Relaxed structures: Ba2PtCu

In Ba2PtCu, one Ba atom in 14 (site 1 of 2) was replaced by K, Rb or Zr. All runs used one cell of 28 atoms, in which the atoms and the lattice relaxed.

K substituting for Ba (site 1 of 2) in Ba2PtCu (R3m), 1 in 14, relaxed in r2SCAN:
{"group": "R3", "cell": {"a": 11.864, "c": 25.419}, "sites": [["Ba", "3a", 0, 0, 0.8411], ["Ba", "9b", 0.0494, 0.8103, 0.5062], ["Ba", "9b", 0.0509, 0.8097, 0.6649], ["Ba", "9b", 0.1418, 0.4283, 0.8403], ["Ba", "9b", 0.142, 0.4263, 0.9984], ["Cu", "3a", 0, 0, 0.2531], ["Cu", "9b", 0.0466, 0.8127, 0.919], ["Cu", "9b", 0.1451, 0.4283, 0.2525], ["K", "3a", 0, 0, 0.0052], ["Pt", "3a", 0, 0, 0.5863], ["Pt", "9b", 0.0449, 0.807, 0.2529], ["Pt", "9b", 0.1394, 0.4246, 0.5836]]}

K substituting for Ba (site 1 of 2) in Ba2PtCu (R3m), 1 in 14, relaxed in PBEsol:
{"group": "R3", "cell": {"a": 11.726, "c": 24.578}, "sites": [["Ba", "3a", 0, 0, 0.8399], ["Ba", "9b", 0.0495, 0.8101, 0.5049], ["Ba", "9b", 0.0508, 0.81, 0.666], ["Ba", "9b", 0.1418, 0.4281, 0.8391], ["Ba", "9b", 0.1418, 0.4268, 0.9995], ["Cu", "3a", 0, 0, 0.2531], ["Cu", "9b", 0.0466, 0.813, 0.9191], ["Cu", "9b", 0.1454, 0.4282, 0.2523], ["K", "3a", 0, 0, 0.0075], ["Pt", "3a", 0, 0, 0.5862], ["Pt", "9b", 0.0444, 0.8067, 0.2529], ["Pt", "9b", 0.1392, 0.4243, 0.5836]]}

K substituting for Ba (site 1 of 2) in Ba2PtCu (R3m), 1 in 14, relaxed in HSE06:
{"group": "R3", "cell": {"a": 12.014, "c": 25.27}, "sites": [["Ba", "3a", 0, 0, 0.1579], ["Ba", "9b", 0.0469, 0.2386, 0.8258], ["Ba", "9b", 0.0482, 0.2394, 0.669], ["Ba", "9b", 0.1437, 0.7177, 0.0025], ["Ba", "9b", 0.1438, 0.7166, 0.16], ["Cu", "3a", 0, 0, 0.7471], ["Cu", "9b", 0.051, 0.2385, 0.4144], ["Cu", "9b", 0.1466, 0.7131, 0.7473], ["K", "3a", 0, 0, 0.9938], ["Pt", "3a", 0, 0, 0.4138], ["Pt", "9b", 0.0483, 0.2436, 0.0834], ["Pt", "9b", 0.1396, 0.7107, 0.4138]]}

Rb substituting for Ba (site 1 of 2) in Ba2PtCu (R3m), 1 in 14, relaxed in r2SCAN:
{"group": "R3", "cell": {"a": 11.878, "c": 25.51}, "sites": [["Ba", "3a", 0, 0, 0.8414], ["Ba", "9b", 0.0493, 0.81, 0.5062], ["Ba", "9b", 0.0499, 0.8099, 0.6643], ["Ba", "9b", 0.141, 0.427, 0.8407], ["Ba", "9b", 0.1423, 0.4278, 0.9977], ["Cu", "3a", 0, 0, 0.2525], ["Cu", "9b", 0.0466, 0.8125, 0.9188], ["Cu", "9b", 0.1453, 0.4286, 0.2522], ["Pt", "3a", 0, 0, 0.586], ["Pt", "9b", 0.0451, 0.8072, 0.2527], ["Pt", "9b", 0.1392, 0.4243, 0.5835], ["Rb", "3a", 0, 0, 0.0107]]}

Rb substituting for Ba (site 1 of 2) in Ba2PtCu (R3m), 1 in 14, relaxed in PBEsol:
{"group": "R3", "cell": {"a": 11.738, "c": 24.669}, "sites": [["Ba", "3a", 0, 0, 0.1598], ["Ba", "9b", 0.0474, 0.2398, 0.8271], ["Ba", "9b", 0.0475, 0.2386, 0.6677], ["Ba", "9b", 0.1432, 0.716, 0.1617], ["Ba", "9b", 0.1435, 0.7166, 0.0013], ["Cu", "3a", 0, 0, 0.7476], ["Cu", "9b", 0.0504, 0.2383, 0.4145], ["Cu", "9b", 0.1461, 0.7133, 0.7478], ["Pt", "3a", 0, 0, 0.4141], ["Pt", "9b", 0.0484, 0.2424, 0.0832], ["Pt", "9b", 0.1402, 0.7112, 0.414], ["Rb", "3a", 0, 0, 0.9876]]}

Rb substituting for Ba (site 1 of 2) in Ba2PtCu (R3m), 1 in 14, relaxed in HSE06:
{"group": "R3", "cell": {"a": 12.03, "c": 25.381}, "sites": [["Ba", "3a", 0, 0, 0.8426], ["Ba", "9b", 0.0497, 0.8101, 0.5067], ["Ba", "9b", 0.05, 0.8105, 0.6636], ["Ba", "9b", 0.1409, 0.4268, 0.8413], ["Ba", "9b", 0.1424, 0.4285, 0.9971], ["Cu", "3a", 0, 0, 0.2523], ["Cu", "9b", 0.0465, 0.813, 0.9192], ["Cu", "9b", 0.146, 0.4284, 0.252], ["Pt", "3a", 0, 0, 0.5858], ["Pt", "9b", 0.0443, 0.8066, 0.2527], ["Pt", "9b", 0.1379, 0.4227, 0.5831], ["Rb", "3a", 0, 0, 0.0112]]}

Zr substituting for Ba (site 1 of 2) in Ba2PtCu (R3m), 1 in 14, relaxed in r2SCAN:
{"group": "R3", "cell": {"a": 11.836, "c": 24.982}, "sites": [["Ba", "3a", 0, 0, 0.8311], ["Ba", "9b", 0.0449, 0.8107, 0.5077], ["Ba", "9b", 0.0509, 0.8065, 0.6681], ["Ba", "9b", 0.1413, 0.4208, 0.0016], ["Ba", "9b", 0.1472, 0.4315, 0.8385], ["Cu", "3a", 0, 0, 0.2541], ["Cu", "9b", 0.0481, 0.8049, 0.9203], ["Cu", "9b", 0.1371, 0.4277, 0.254], ["Pt", "3a", 0, 0, 0.5891], ["Pt", "9b", 0.0518, 0.813, 0.2532], ["Pt", "9b", 0.1518, 0.4411, 0.5892], ["Zr", "3a", 0, 0, 0.967]]}

Zr substituting for Ba (site 1 of 2) in Ba2PtCu (R3m), 1 in 14, relaxed in PBEsol:
{"group": "R3", "cell": {"a": 11.704, "c": 24.101}, "sites": [["Ba", "3a", 0, 0, 0.8302], ["Ba", "9b", 0.0449, 0.8105, 0.5062], ["Ba", "9b", 0.0503, 0.8066, 0.6693], ["Ba", "9b", 0.1413, 0.4214, 0.0029], ["Ba", "9b", 0.1477, 0.4324, 0.8371], ["Cu", "3a", 0, 0, 0.2546], ["Cu", "9b", 0.0482, 0.8054, 0.9204], ["Cu", "9b", 0.1376, 0.4283, 0.254], ["Pt", "3a", 0, 0, 0.5889], ["Pt", "9b", 0.0519, 0.8128, 0.2533], ["Pt", "9b", 0.1505, 0.4392, 0.5891], ["Zr", "3a", 0, 0, 0.9687]]}

Zr substituting for Ba (site 1 of 2) in Ba2PtCu (R3m), 1 in 14, relaxed in HSE06:
{"group": "R3", "cell": {"a": 11.978, "c": 24.813}, "sites": [["Ba", "3a", 0, 0, 0.8313], ["Ba", "9b", 0.0435, 0.8102, 0.508], ["Ba", "9b", 0.0497, 0.8058, 0.6674], ["Ba", "9b", 0.1414, 0.42, 0.0011], ["Ba", "9b", 0.1477, 0.4317, 0.8391], ["Cu", "3a", 0, 0, 0.2548], ["Cu", "9b", 0.048, 0.8038, 0.9199], ["Cu", "9b", 0.1356, 0.4281, 0.2541], ["Pt", "3a", 0, 0, 0.5887], ["Pt", "9b", 0.0533, 0.8141, 0.2531], ["Pt", "9b", 0.155, 0.4454, 0.5897], ["Zr", "3a", 0, 0, 0.9671]]}
